Relaxed structures: W3Ir2Ni

In W3Ir2Ni, every Ir atom was replaced by Ru, Ag or Pt. Each began in the structure of W3Ir2Ni, and the atoms and the lattice relaxed within its symmetry.

W3Ir2Ni (P4/mmm), relaxed in r2SCAN (our DFT code):
{"group": "P4/mmm", "cell": {"a": 2.735, "c": 11.486}, "sites": [["Ir", "2h", 0.5, 0.5, 0.1714], ["Ni", "1d", 0.5, 0.5, 0.5], ["W", "1a", 0, 0, 0], ["W", "2g", 0, 0, 0.3428]]}

W3Ir2Ni (P4/mmm), relaxed in PBEsol (our DFT code):
{"group": "P4/mmm", "cell": {"a": 2.725, "c": 11.447}, "sites": [["Ir", "2h", 0.5, 0.5, 0.1714], ["Ni", "1d", 0.5, 0.5, 0.5], ["W", "1a", 0, 0, 0], ["W", "2g", 0, 0, 0.3429]]}

W3Ir2Ni (P4/mmm), relaxed in LDA (GPAW):
{"group": "P4/mmm", "cell": {"a": 2.704, "c": 11.372}, "sites": [["Ir", "2h", 0.5, 0.5, 0.1715], ["Ni", "1d", 0.5, 0.5, 0.5], ["W", "1a", 0, 0, 0], ["W", "2g", 0, 0, 0.3434]]}

W3Ir2Ni (P4/mmm), relaxed in r2SCAN+rVV10 (our DFT code):
{"group": "P4/mmm", "cell": {"a": 2.728, "c": 11.453}, "sites": [["Ir", "2h", 0.5, 0.5, 0.1714], ["Ni", "1d", 0.5, 0.5, 0.5], ["W", "1a", 0, 0, 0], ["W", "2g", 0, 0, 0.343]]}

W3Ir2Ni (P4/mmm), relaxed in MS-B86bl (VASP):
{"group": "P4/mmm", "cell": {"a": 2.726, "c": 11.46}, "sites": [["Ir", "2h", 0.5, 0.5, 0.1713], ["Ni", "1d", 0.5, 0.5, 0.5], ["W", "1a", 0, 0, 0], ["W", "2g", 0, 0, 0.3424]]}

W3Ir2Ni (P4/mmm), relaxed in HSE03 (our DFT code):
{"group": "P4/mmm", "cell": {"a": 2.728, "c": 11.472}, "sites": [["Ir", "2h", 0.5, 0.5, 0.1709], ["Ni", "1d", 0.5, 0.5, 0.5], ["W", "1a", 0, 0, 0], ["W", "2g", 0, 0, 0.3413]]}

W3Ir2Ni (P4/mmm), relaxed in HSE06 (our DFT code):
{"group": "P4/mmm", "cell": {"a": 2.726, "c": 11.461}, "sites": [["Ir", "2h", 0.5, 0.5, 0.171], ["Ni", "1d", 0.5, 0.5, 0.5], ["W", "1a", 0, 0, 0], ["W", "2g", 0, 0, 0.3412]]}

W3Ru2Ni (P4/mmm), relaxed in PBEsol (our DFT code):
{"group": "P4/mmm", "cell": {"a": 2.732, "c": 11.29}, "sites": [["Ni", "1d", 0.5, 0.5, 0.5], ["Ru", "2h", 0.5, 0.5, 0.1718], ["W", "1a", 0, 0, 0], ["W", "2g", 0, 0, 0.3396]]}

W3Ru2Ni (P4/mmm), relaxed in LDA (GPAW):
{"group": "P4/mmm", "cell": {"a": 2.71, "c": 11.215}, "sites": [["Ni", "1d", 0.5, 0.5, 0.5], ["Ru", "2h", 0.5, 0.5, 0.1719], ["W", "1a", 0, 0, 0], ["W", "2g", 0, 0, 0.3404]]}

W3Ru2Ni (P4/mmm), relaxed in r2SCAN+rVV10 (our DFT code):
{"group": "P4/mmm", "cell": {"a": 2.737, "c": 11.297}, "sites": [["Ni", "1d", 0.5, 0.5, 0.5], ["Ru", "2h", 0.5, 0.5, 0.1718], ["W", "1a", 0, 0, 0], ["W", "2g", 0, 0, 0.3398]]}

W3Ru2Ni (P4/mmm), relaxed in MS-B86bl (VASP):
{"group": "P4/mmm", "cell": {"a": 2.74, "c": 11.315}, "sites": [["Ni", "1d", 0.5, 0.5, 0.5], ["Ru", "2h", 0.5, 0.5, 0.1719], ["W", "1a", 0, 0, 0], ["W", "2g", 0, 0, 0.3394]]}

W3Ru2Ni (P4/mmm), relaxed in HSE03 (our DFT code):
{"group": "P4/mmm", "cell": {"a": 2.727, "c": 11.378}, "sites": [["Ni", "1d", 0.5, 0.5, 0.5], ["Ru", "2h", 0.5, 0.5, 0.1706], ["W", "1a", 0, 0, 0], ["W", "2g", 0, 0, 0.3376]]}

W3Ru2Ni (P4/mmm), relaxed in HSE06 (our DFT code):
{"group": "P4/mmm", "cell": {"a": 2.724, "c": 11.382}, "sites": [["Ni", "1d", 0.5, 0.5, 0.5], ["Ru", "2h", 0.5, 0.5, 0.1706], ["W", "1a", 0, 0, 0], ["W", "2g", 0, 0, 0.3373]]}

W3Ag2Ni (P4/mmm), relaxed in PBEsol (our DFT code):
{"group": "P4/mmm", "cell": {"a": 2.668, "c": 12.55}, "sites": [["Ag", "2h", 0.5, 0.5, 0.178], ["Ni", "1d", 0.5, 0.5, 0.5], ["W", "1a", 0, 0, 0], ["W", "2g", 0, 0, 0.3558]]}

W3Ag2Ni (P4/mmm), relaxed in LDA (GPAW):
{"group": "P4/mmm", "cell": {"a": 2.648, "c": 12.418}, "sites": [["Ag", "2h", 0.5, 0.5, 0.1778], ["Ni", "1d", 0.5, 0.5, 0.5], ["W", "1a", 0, 0, 0], ["W", "2g", 0, 0, 0.3557]]}

W3Ag2Ni (P4/mmm), relaxed in r2SCAN+rVV10 (our DFT code):
{"group": "P4/mmm", "cell": {"a": 2.668, "c": 12.637}, "sites": [["Ag", "2h", 0.5, 0.5, 0.1785], ["Ni", "1d", 0.5, 0.5, 0.5], ["W", "1a", 0, 0, 0], ["W", "2g", 0, 0, 0.3566]]}

W3Ag2Ni (P4/mmm), relaxed in MS-B86bl (VASP):
{"group": "P4/mmm", "cell": {"a": 2.677, "c": 12.582}, "sites": [["Ag", "2h", 0.5, 0.5, 0.1782], ["Ni", "1d", 0.5, 0.5, 0.5], ["W", "1a", 0, 0, 0], ["W", "2g", 0, 0, 0.3563]]}

W3Ag2Ni (P4/mmm), relaxed in HSE03 (our DFT code):
{"group": "P4/mmm", "cell": {"a": 2.672, "c": 12.718}, "sites": [["Ag", "2h", 0.5, 0.5, 0.179], ["Ni", "1d", 0.5, 0.5, 0.5], ["W", "1a", 0, 0, 0], ["W", "2g", 0, 0, 0.358]]}

W3Ag2Ni (P4/mmm), relaxed in HSE06 (our DFT code):
{"group": "P4/mmm", "cell": {"a": 2.67, "c": 12.708}, "sites": [["Ag", "2h", 0.5, 0.5, 0.1791], ["Ni", "1d", 0.5, 0.5, 0.5], ["W", "1a", 0, 0, 0], ["W", "2g", 0, 0, 0.358]]}

W3Pt2Ni (P4/mmm), relaxed in r2SCAN (our DFT code):
{"group": "P4/mmm", "cell": {"a": 2.701, "c": 11.951}, "sites": [["Ni", "1d", 0.5, 0.5, 0.5], ["Pt", "2h", 0.5, 0.5, 0.1731], ["W", "1a", 0, 0, 0], ["W", "2g", 0, 0, 0.3497]]}

W3Pt2Ni (P4/mmm), relaxed in PBEsol (our DFT code):
{"group": "P4/mmm", "cell": {"a": 2.694, "c": 11.873}, "sites": [["Ni", "1d", 0.5, 0.5, 0.5], ["Pt", "2h", 0.5, 0.5, 0.173], ["W", "1a", 0, 0, 0], ["W", "2g", 0, 0, 0.3493]]}

W3Pt2Ni (P4/mmm), relaxed in LDA (GPAW):
{"group": "P4/mmm", "cell": {"a": 2.677, "c": 11.759}, "sites": [["Ni", "1d", 0.5, 0.5, 0.5], ["Pt", "2h", 0.5, 0.5, 0.1732], ["W", "1a", 0, 0, 0], ["W", "2g", 0, 0, 0.3498]]}

W3Pt2Ni (P4/mmm), relaxed in r2SCAN+rVV10 (our DFT code):
{"group": "P4/mmm", "cell": {"a": 2.694, "c": 11.908}, "sites": [["Ni", "1d", 0.5, 0.5, 0.5], ["Pt", "2h", 0.5, 0.5, 0.1732], ["W", "1a", 0, 0, 0], ["W", "2g", 0, 0, 0.3497]]}

W3Pt2Ni (P4/mmm), relaxed in MS-B86bl (VASP):
{"group": "P4/mmm", "cell": {"a": 2.694, "c": 11.89}, "sites": [["Ni", "1d", 0.5, 0.5, 0.5], ["Pt", "2h", 0.5, 0.5, 0.1727], ["W", "1a", 0, 0, 0], ["W", "2g", 0, 0, 0.349]]}

W3Pt2Ni (P4/mmm), relaxed in HSE03 (our DFT code):
{"group": "P4/mmm", "cell": {"a": 2.697, "c": 11.912}, "sites": [["Ni", "1d", 0.5, 0.5, 0.5], ["Pt", "2h", 0.5, 0.5, 0.1732], ["W", "1a", 0, 0, 0], ["W", "2g", 0, 0, 0.3502]]}

W3Pt2Ni (P4/mmm), relaxed in HSE06 (our DFT code):
{"group": "P4/mmm", "cell": {"a": 2.694, "c": 11.907}, "sites": [["Ni", "1d", 0.5, 0.5, 0.5], ["Pt", "2h", 0.5, 0.5, 0.1732], ["W", "1a", 0, 0, 0], ["W", "2g", 0, 0, 0.3503]]}

W3Ag2Ni (P4/mmm), held on the lattice of W3Ir2Ni, relaxed in r2SCAN (our DFT code):
{"group": "P4/mmm", "cell": {"a": 2.735, "c": 11.486}, "sites": [["Ag", "2h", 0.5, 0.5, 0.1779], ["Ni", "1d", 0.5, 0.5, 0.5], ["W", "1a", 0, 0, 0], ["W", "2g", 0, 0, 0.3559]]}

W3Ag2Ni (P4/mmm), held on the lattice of W3Ir2Ni, relaxed in PBEsol (our DFT code):
{"group": "P4/mmm", "cell": {"a": 2.725, "c": 11.447}, "sites": [["Ag", "2h", 0.5, 0.5, 0.1775], ["Ni", "1d", 0.5, 0.5, 0.5], ["W", "1a", 0, 0, 0], ["W", "2g", 0, 0, 0.3553]]}

W3Ag2Ni (P4/mmm), held on the lattice of W3Ir2Ni, relaxed in LDA (GPAW):
{"group": "P4/mmm", "cell": {"a": 2.704, "c": 11.372}, "sites": [["Ag", "2h", 0.5, 0.5, 0.1773], ["Ni", "1d", 0.5, 0.5, 0.5], ["W", "1a", 0, 0, 0], ["W", "2g", 0, 0, 0.3553]]}

W3Ag2Ni (P4/mmm), held on the lattice of W3Ir2Ni, relaxed in r2SCAN+rVV10 (our DFT code):
{"group": "P4/mmm", "cell": {"a": 2.728, "c": 11.453}, "sites": [["Ag", "2h", 0.5, 0.5, 0.1778], ["Ni", "1d", 0.5, 0.5, 0.5], ["W", "1a", 0, 0, 0], ["W", "2g", 0, 0, 0.3557]]}

W3Ag2Ni (P4/mmm), held on the lattice of W3Ir2Ni, relaxed in MS-B86bl (VASP):
{"group": "P4/mmm", "cell": {"a": 2.726, "c": 11.46}, "sites": [["Ag", "2h", 0.5, 0.5, 0.1777], ["Ni", "1d", 0.5, 0.5, 0.5], ["W", "1a", 0, 0, 0], ["W", "2g", 0, 0, 0.3557]]}

W3Ag2Ni (P4/mmm), held on the lattice of W3Ir2Ni, relaxed in HSE03 (our DFT code):
{"group": "P4/mmm", "cell": {"a": 2.728, "c": 11.471}, "sites": [["Ag", "2h", 0.5, 0.5, 0.1777], ["Ni", "1d", 0.5, 0.5, 0.5], ["W", "1a", 0, 0, 0], ["W", "2g", 0, 0, 0.3557]]}

W3Ag2Ni (P4/mmm), held on the lattice of W3Ir2Ni, relaxed in HSE06 (our DFT code):
{"group": "P4/mmm", "cell": {"a": 2.727, "c": 11.46}, "sites": [["Ag", "2h", 0.5, 0.5, 0.1777], ["Ni", "1d", 0.5, 0.5, 0.5], ["W", "1a", 0, 0, 0], ["W", "2g", 0, 0, 0.3557]]}
